Relaxed structures: Ga3Al2P4Sb

Films of Ga3Al2P4Sb were cut with (010) or (100) faces. Each has the bulk's composition, and bare surfaces. Indices refer to the conventional cell of the ordered crystal (Imm2). On the tetragonal axes of the simpler crystal in which Al and Ga aren't told apart, (010) is of the type {100} and (100) is of the type {100}. The in-plane lattice was held at the bulk's, and all atoms relaxed.

The (010) surface of Ga3Al2P4Sb (Imm2), 7.9 Å film, relaxed in HSE06:
40
Lattice="28.002 0 0 0 3.9633 0 0 0 18.9317" pbc="T T F"
P 24.177 0 5.984
P 17.765 0 6.128
P 1.623 0 6.398
Sb 6.993 0 6.358
P 12.409 0 6.592
Ga 18.94 1.982 6.571
Ga 25.221 1.982 6.696
Al 2.637 1.982 7.121
Ga 13.559 1.982 7.128
Al 8.284 1.982 7.379
Al 22.797 0 7.894
Sb 21.104 1.982 8.02
Ga 0.22 0 8.304
Al 16.752 0 8.261
P 26.869 1.982 8.341
P 15.428 1.982 8.517
Ga 5.624 0 8.653
Ga 11.348 0 8.709
P 4.262 1.982 8.792
P 10.005 1.982 8.956
P 24.006 0 9.976
P 18.263 0 10.14
Ga 25.349 1.982 10.222
Ga 19.625 1.982 10.279
P 1.427 0 10.414
P 12.868 0 10.59
Ga 14.221 1.982 10.628
Al 2.751 1.982 10.671
Sb 7.103 0 10.912
Al 8.796 1.982 11.038
Al 22.285 0 11.553
Al 16.638 0 11.811
Ga 27.56 0 11.804
Ga 11.22 0 12.236
P 26.41 1.982 12.34
Ga 4.939 0 12.361
P 15.624 1.982 12.534
Sb 20.994 1.982 12.573
P 3.764 1.982 12.803
P 10.176 1.982 12.948

The (100) surface of Ga3Al2P4Sb (Imm2), 7.9 Å film, relaxed in HSE06:
40
Lattice="3.9654 0 0 0 28.002 0 0 0 18.9257" pbc="T T F"
P 0 3.841 6.098
P 0 10.151 6.147
Sb 0 21.014 6.258
P 0 26.494 6.435
P 0 15.52 6.487
Al 1.983 9.002 6.607
Al 1.983 2.818 6.8
Ga 1.983 14.396 7.053
Ga 1.983 25.431 7.124
Ga 1.983 19.726 7.255
Ga 0 5.201 8.033
Sb 1.983 6.876 8.131
Ga 0 11.219 8.266
Ga 0 27.832 8.39
P 1.983 1.18 8.456
P 1.983 12.553 8.478
Al 0 16.653 8.556
Al 0 22.394 8.555
P 1.983 23.739 8.732
P 1.983 17.981 8.799
P 0 3.98 10.127
P 0 9.738 10.193
Al 1.983 2.652 10.369
Al 1.983 8.393 10.37
P 0 26.554 10.448
Ga 1.983 13.831 10.535
P 0 15.181 10.469
Ga 1.983 25.22 10.66
Sb 0 20.877 10.795
Ga 1.983 19.202 10.893
Ga 0 5.725 11.671
Ga 0 11.43 11.802
Ga 0 0.395 11.873
Al 0 16.819 12.126
Al 0 23.003 12.319
P 1.983 1.519 12.439
P 1.983 12.493 12.49
Sb 1.983 7.013 12.667
P 1.983 17.842 12.828
P 1.983 24.152 12.778

The (100) surface of Ga3Al2P4Sb (Imm2), 7.9 Å film, relaxed in PBEsol:
40
Lattice="3.9545 0 0 0 27.8896 0 0 0 18.9257" pbc="T T F"
P 0 3.824 6.091
P 0 10.129 6.137
Sb 0 20.941 6.264
P 0 15.462 6.464
P 0 26.396 6.456
Al 1.977 8.976 6.628
Al 1.977 2.805 6.827
Ga 1.977 14.347 7.059
Ga 1.977 25.339 7.164
Ga 1.977 19.668 7.285
Ga 0 5.157 8.034
Sb 1.977 6.829 8.124
Ga 0 11.172 8.257
Ga 0 27.712 8.418
P 1.977 1.162 8.48
P 1.977 12.498 8.465
Al 0 16.581 8.542
Al 0 22.295 8.573
P 1.977 17.907 8.8
P 1.977 23.64 8.756
P 0 3.962 10.125
P 0 9.695 10.169
Al 1.977 2.636 10.383
Al 1.977 8.35 10.352
P 0 15.107 10.445
Ga 1.977 13.767 10.508
P 0 26.443 10.461
Ga 1.977 25.117 10.668
Sb 0 20.774 10.801
Ga 1.977 19.101 10.892
Ga 0 5.724 11.641
Ga 0 11.395 11.761
Ga 0 0.403 11.867
Al 0 16.75 12.099
Al 0 22.921 12.297
P 1.977 1.518 12.462
P 1.977 12.451 12.469
Sb 1.977 6.996 12.662
P 1.977 17.768 12.835
P 1.977 24.074 12.789

The (100) surface of Ga3Al2P4Sb (Imm2), 7.9 Å film, relaxed in r2SCAN:
40
Lattice="3.9626 0 0 0 27.973 0 0 0 18.9257" pbc="T T F"
P 0 3.831 6.106
P 0 10.15 6.15
Sb 0 20.993 6.269
P 0 15.499 6.484
P 0 26.468 6.451
Al 1.981 8.998 6.592
Al 1.981 2.805 6.796
Ga 1.981 14.379 7.045
Ga 1.981 25.408 7.134
Ga 1.981 19.704 7.254
Ga 0 5.19 8.036
Sb 1.981 6.865 8.11
Ga 0 11.213 8.264
Ga 0 27.802 8.404
P 1.981 1.175 8.46
P 1.981 12.543 8.468
Al 0 16.636 8.553
Al 0 22.373 8.572
P 1.981 23.718 8.738
P 1.981 17.965 8.794
P 0 3.978 10.132
P 0 9.732 10.188
Al 1.981 2.65 10.372
Al 1.981 8.386 10.353
Ga 1.981 13.816 10.521
P 0 15.161 10.466
P 0 26.529 10.457
Ga 1.981 25.2 10.661
Sb 0 20.851 10.816
Ga 1.981 19.176 10.89
Ga 0 5.718 11.672
Ga 0 11.421 11.791
Ga 0 0.393 11.88
Al 0 16.791 12.13
Al 0 22.985 12.333
P 1.981 1.513 12.441
P 1.981 12.482 12.474
Sb 1.981 7.007 12.657
P 1.981 17.817 12.82
P 1.981 24.137 12.776
